Relaxed structures: LaCuGa

In LaCuGa, one Cu atom in 18 (next to 3 Ga and 6 La) was replaced by Mg, Pd or Pt. All runs used one cell of 54 atoms, in which the atoms and the lattice relaxed.

LaCuGa (P31m), relaxed in r2SCAN:
{"group": "P31m", "cell": {"a": 7.181, "c": 4.187}, "sites": [["Cu", "1a", 0, 0, 0.0004], ["Cu", "2b", "1/3", "2/3", 0.4999], ["Ga", "3c", 0, 0.2285, 0.5001], ["La", "3c", 0, 0.5775, 0.9998]]}

LaCuGa (P31m), relaxed in PBEsol:
{"group": "P31m", "cell": {"a": 7.047, "c": 4.184}, "sites": [["Cu", "1a", 0, 0, 0.0004], ["Cu", "2b", "1/3", "2/3", 0.5], ["Ga", "3c", 0, 0.232, 0.5], ["La", "3c", 0, 0.5779, 0.9999]]}

LaCuGa (P31m), relaxed in HSE06:
{"group": "P31m", "cell": {"a": 7.299, "c": 4.144}, "sites": [["Cu", "1a", 0, 0, 0.9996], ["Cu", "2b", "1/3", "2/3", 0.5001], ["Ga", "3c", 0, 0.2299, 0.4999], ["La", "3c", 0, 0.5801, 0.0002]]}

Mg substituting for Cu (next to 3 Ga and 6 La) in LaCuGa (P31m), 1 in 18, relaxed in r2SCAN:
{"group": "R3", "cell": {"a": 12.436, "c": 25.383}, "sites": [["Cu", "3a", 0, 0, 0.2489], ["Cu", "3a", 0, 0, 0.4159], ["Cu", "3a", 0, 0, 0.5832], ["Cu", "3a", 0, 0, 0.7507], ["Cu", "3a", 0, 0, 0.9176], ["Cu", "9b", 0.0002, 0.3317, 0.6665], ["Cu", "9b", 0.0006, 0.3337, 0.5002], ["Cu", "9b", 0.0014, 0.6712, 0.0832], ["Cu", "9b", 0.0021, 0.674, 0.5834], ["Ga", "9b", 0.1498, 0.4105, 0.9166], ["Ga", "9b", 0.1506, 0.4104, 0.4168], ["Ga", "9b", 0.1513, 0.4081, 0.5827], ["Ga", "9b", 0.1518, 0.4085, 0.7503], ["Ga", "9b", 0.1522, 0.4063, 0.0829], ["Ga", "9b", 0.1552, 0.4142, 0.2506], ["La", "9b", 0.0508, 0.8595, 0.6676], ["La", "9b", 0.0513, 0.8594, 0.8332], ["La", "9b", 0.0532, 0.8602, 0.3337], ["La", "9b", 0.0533, 0.8527, 0.1712], ["La", "9b", 0.0537, 0.8616, 0.4987], ["La", "9b", 0.0542, 0.8546, 0.9955], ["Mg", "3a", 0, 0, 0.0839]]}

Mg substituting for Cu (next to 3 Ga and 6 La) in LaCuGa (P31m), 1 in 18, relaxed in PBEsol:
{"group": "R3", "cell": {"a": 12.212, "c": 25.32}, "sites": [["Cu", "3a", 0, 0, 0.2484], ["Cu", "3a", 0, 0, 0.4161], ["Cu", "3a", 0, 0, 0.5833], ["Cu", "3a", 0, 0, 0.7506], ["Cu", "3a", 0, 0, 0.9182], ["Cu", "9b", 0.0002, 0.6684, 0.0833], ["Cu", "9b", 0.0007, 0.3336, 0.5003], ["Cu", "9b", 0.0013, 0.6721, 0.5834], ["Cu", "9b", 0.0015, 0.3345, 0.3332], ["Ga", "9b", 0.1519, 0.4069, 0.7502], ["Ga", "9b", 0.1534, 0.4122, 0.9164], ["Ga", "9b", 0.1538, 0.41, 0.583], ["Ga", "9b", 0.1547, 0.4118, 0.4168], ["Ga", "9b", 0.1547, 0.4084, 0.083], ["Ga", "9b", 0.1567, 0.4142, 0.2505], ["La", "9b", 0.0515, 0.8601, 0.6672], ["La", "9b", 0.0516, 0.86, 0.8335], ["La", "9b", 0.0529, 0.8602, 0.3336], ["La", "9b", 0.0533, 0.8612, 0.4991], ["La", "9b", 0.0533, 0.8527, 0.1703], ["La", "9b", 0.054, 0.8538, 0.9963], ["Mg", "3a", 0, 0, 0.0835]]}

Mg substituting for Cu (next to 3 Ga and 6 La) in LaCuGa (P31m), 1 in 18, relaxed in HSE06:
{"group": "R3", "cell": {"a": 12.665, "c": 25.048}, "sites": [["Cu", "3a", 0, 0, 0.0832], ["Cu", "3a", 0, 0, 0.2517], ["Cu", "3a", 0, 0, 0.5808], ["Cu", "3a", 0, 0, 0.7498], ["Cu", "3a", 0, 0, 0.9166], ["Cu", "9b", 0.0002, 0.3324, 0.1667], ["Cu", "9b", 0.0009, 0.3318, 0], ["Cu", "9b", 0.0018, 0.6707, 0.4165], ["Cu", "9b", 0.002, 0.6726, 0.9168], ["Ga", "9b", 0.151, 0.4102, 0.2499], ["Ga", "9b", 0.151, 0.4108, 0.7501], ["Ga", "9b", 0.1521, 0.4093, 0.9163], ["Ga", "9b", 0.1529, 0.4092, 0.0838], ["Ga", "9b", 0.1532, 0.4071, 0.4162], ["Ga", "9b", 0.1544, 0.4134, 0.5838], ["La", "9b", 0.0521, 0.8596, 0.0008], ["La", "9b", 0.0526, 0.8604, 0.1661], ["La", "9b", 0.056, 0.8626, 0.6671], ["La", "9b", 0.0563, 0.8548, 0.5044], ["La", "9b", 0.0565, 0.8628, 0.8322], ["La", "9b", 0.0569, 0.8568, 0.3293], ["Mg", "3a", 0, 0, 0.4178]]}

Pd substituting for Cu (next to 3 Ga and 6 La) in LaCuGa (P31m), 1 in 18, relaxed in r2SCAN:
{"group": "R3", "cell": {"a": 12.496, "c": 25.011}, "sites": [["Cu", "3a", 0, 0, 0.2488], ["Cu", "3a", 0, 0, 0.4162], ["Cu", "3a", 0, 0, 0.5836], ["Cu", "3a", 0, 0, 0.7507], ["Cu", "3a", 0, 0, 0.9176], ["Cu", "9b", 0.0001, 0.3342, 0.9999], ["Cu", "9b", 0.0003, 0.6638, 0.0833], ["Cu", "9b", 0.0004, 0.6669, 0.25], ["Cu", "9b", 0.0005, 0.3334, 0.5002], ["Ga", "9b", 0.1487, 0.4056, 0.75], ["Ga", "9b", 0.1518, 0.409, 0.584], ["Ga", "9b", 0.1522, 0.4094, 0.2499], ["Ga", "9b", 0.1522, 0.4097, 0.9162], ["Ga", "9b", 0.1524, 0.4097, 0.4169], ["Ga", "9b", 0.153, 0.4114, 0.0832], ["La", "9b", 0.0523, 0.8598, 0.834], ["La", "9b", 0.0524, 0.8601, 0.6666], ["La", "9b", 0.0525, 0.86, 0.3326], ["La", "9b", 0.0528, 0.8604, 0.5002], ["La", "9b", 0.0529, 0.8588, 0.1656], ["La", "9b", 0.0531, 0.859, 0.0007], ["Pd", "3a", 0, 0, 0.0831]]}

Pd substituting for Cu (next to 3 Ga and 6 La) in LaCuGa (P31m), 1 in 18, relaxed in PBEsol:
{"group": "R3", "cell": {"a": 12.247, "c": 25.027}, "sites": [["Cu", "3a", 0, 0, 0.0838], ["Cu", "3a", 0, 0, 0.2508], ["Cu", "3a", 0, 0, 0.5825], ["Cu", "3a", 0, 0, 0.7497], ["Cu", "3a", 0, 0, 0.9167], ["Cu", "9b", 0.0001, 0.6641, 0.4167], ["Cu", "9b", 0.0004, 0.6669, 0.5833], ["Cu", "9b", 0.0005, 0.3335, 0.8335], ["Cu", "9b", 0.0007, 0.3333, 0.6666], ["Ga", "9b", 0.152, 0.407, 0.0833], ["Ga", "9b", 0.1545, 0.4105, 0.9173], ["Ga", "9b", 0.1547, 0.4107, 0.5832], ["Ga", "9b", 0.1549, 0.4111, 0.7502], ["Ga", "9b", 0.1549, 0.4111, 0.2496], ["Ga", "9b", 0.1554, 0.4124, 0.4166], ["La", "9b", 0.0522, 0.8597, 0.1673], ["La", "9b", 0.0522, 0.86, 0.9999], ["La", "9b", 0.0525, 0.8599, 0.6661], ["La", "9b", 0.0528, 0.8602, 0.8335], ["La", "9b", 0.0529, 0.8589, 0.4992], ["La", "9b", 0.0531, 0.8589, 0.3339], ["Pd", "3a", 0, 0, 0.4165]]}

Pd substituting for Cu (next to 3 Ga and 6 La) in LaCuGa (P31m), 1 in 18, relaxed in HSE06:
{"group": "R3", "cell": {"a": 12.662, "c": 24.847}, "sites": [["Cu", "3a", 0, 0, 0.0836], ["Cu", "3a", 0, 0, 0.2498], ["Cu", "3a", 0, 0, 0.5834], ["Cu", "3a", 0, 0, 0.7499], ["Cu", "3a", 0, 0, 0.9168], ["Cu", "9b", 0, 0.3336, 0.5001], ["Cu", "9b", 0.0002, 0.3328, 0.6666], ["Cu", "9b", 0.0006, 0.6668, 0.25], ["Cu", "9b", 0.0006, 0.665, 0.4167], ["Ga", "9b", 0.1513, 0.4075, 0.0833], ["Ga", "9b", 0.1529, 0.4099, 0.7501], ["Ga", "9b", 0.153, 0.4098, 0.9171], ["Ga", "9b", 0.1532, 0.4096, 0.5833], ["Ga", "9b", 0.1539, 0.4103, 0.2496], ["Ga", "9b", 0.1546, 0.412, 0.4167], ["La", "9b", 0.0539, 0.8602, 0.1669], ["La", "9b", 0.0539, 0.8604, 0.6663], ["La", "9b", 0.054, 0.8605, 0], ["La", "9b", 0.0541, 0.8607, 0.4988], ["La", "9b", 0.0542, 0.8607, 0.3342], ["La", "9b", 0.0542, 0.8607, 0.8337], ["Pd", "3a", 0, 0, 0.4164]]}

Pt substituting for Cu (next to 3 Ga and 6 La) in LaCuGa (P31m), 1 in 18, relaxed in r2SCAN:
{"group": "R3", "cell": {"a": 12.515, "c": 24.961}, "sites": [["Cu", "3a", 0, 0, 0.249], ["Cu", "3a", 0, 0, 0.4161], ["Cu", "3a", 0, 0, 0.5836], ["Cu", "3a", 0, 0, 0.7508], ["Cu", "3a", 0, 0, 0.9174], ["Cu", "9b", 0, 0.6665, 0.9167], ["Cu", "9b", 0.0001, 0.3338, 0.1667], ["Cu", "9b", 0.0001, 0.3341, 0.0001], ["Cu", "9b", 0.0041, 0.6706, 0.4167], ["Ga", "9b", 0.1484, 0.4042, 0.75], ["Ga", "9b", 0.1516, 0.4089, 0.584], ["Ga", "9b", 0.1517, 0.4091, 0.2499], ["Ga", "9b", 0.1521, 0.4096, 0.9161], ["Ga", "9b", 0.153, 0.4093, 0.4169], ["Ga", "9b", 0.1532, 0.4122, 0.0832], ["La", "9b", 0.0524, 0.8601, 0.6665], ["La", "9b", 0.0524, 0.8599, 0.3325], ["La", "9b", 0.0525, 0.86, 0.8341], ["La", "9b", 0.0526, 0.8602, 0.5003], ["La", "9b", 0.0528, 0.8591, 0.1651], ["La", "9b", 0.0532, 0.8593, 0.0014], ["Pt", "3a", 0, 0, 0.0832]]}

Pt substituting for Cu (next to 3 Ga and 6 La) in LaCuGa (P31m), 1 in 18, relaxed in PBEsol:
{"group": "R3", "cell": {"a": 12.258, "c": 25.001}, "sites": [["Cu", "3a", 0, 0, 0.2492], ["Cu", "3a", 0, 0, 0.4162], ["Cu", "3a", 0, 0, 0.5835], ["Cu", "3a", 0, 0, 0.7506], ["Cu", "3a", 0, 0, 0.9173], ["Cu", "9b", 0.0001, 0.6633, 0.0833], ["Cu", "9b", 0.0003, 0.6668, 0.25], ["Cu", "9b", 0.0005, 0.3336, 0.5], ["Cu", "9b", 0.0007, 0.3335, 0.3334], ["Ga", "9b", 0.152, 0.406, 0.75], ["Ga", "9b", 0.1543, 0.4106, 0.2499], ["Ga", "9b", 0.1544, 0.4104, 0.5839], ["Ga", "9b", 0.1549, 0.411, 0.9162], ["Ga", "9b", 0.1553, 0.4109, 0.4168], ["Ga", "9b", 0.1556, 0.4131, 0.0832], ["La", "9b", 0.0521, 0.8599, 0.6665], ["La", "9b", 0.0522, 0.8597, 0.834], ["La", "9b", 0.0526, 0.86, 0.3326], ["La", "9b", 0.0528, 0.8602, 0.5002], ["La", "9b", 0.0531, 0.859, 0.1654], ["La", "9b", 0.0533, 0.8591, 0.0011], ["Pt", "3a", 0, 0, 0.0832]]}

Pt substituting for Cu (next to 3 Ga and 6 La) in LaCuGa (P31m), 1 in 18, relaxed in HSE06:
{"group": "R3", "cell": {"a": 12.672, "c": 24.809}, "sites": [["Cu", "3a", 0, 0, 0.25], ["Cu", "3a", 0, 0, 0.4164], ["Cu", "3a", 0, 0, 0.5835], ["Cu", "3a", 0, 0, 0.7504], ["Cu", "3a", 0, 0, 0.9165], ["Cu", "9b", 0.0001, 0.3336, 0.1666], ["Cu", "9b", 0.0002, 0.3328, 0.3335], ["Cu", "9b", 0.0002, 0.6638, 0.0833], ["Cu", "9b", 0.0008, 0.6671, 0.9167], ["Ga", "9b", 0.1515, 0.4065, 0.75], ["Ga", "9b", 0.1527, 0.4095, 0.25], ["Ga", "9b", 0.1528, 0.4097, 0.5838], ["Ga", "9b", 0.1534, 0.4094, 0.4168], ["Ga", "9b", 0.1537, 0.4101, 0.9162], ["Ga", "9b", 0.1547, 0.4128, 0.0833], ["La", "9b", 0.0537, 0.8603, 0.3328], ["La", "9b", 0.0538, 0.8604, 0.5004], ["La", "9b", 0.0539, 0.8603, 0.8337], ["La", "9b", 0.0539, 0.8604, 0.6665], ["La", "9b", 0.0541, 0.8611, 0.1649], ["La", "9b", 0.0542, 0.8611, 0.0016], ["Pt", "3a", 0, 0, 0.0831]]}
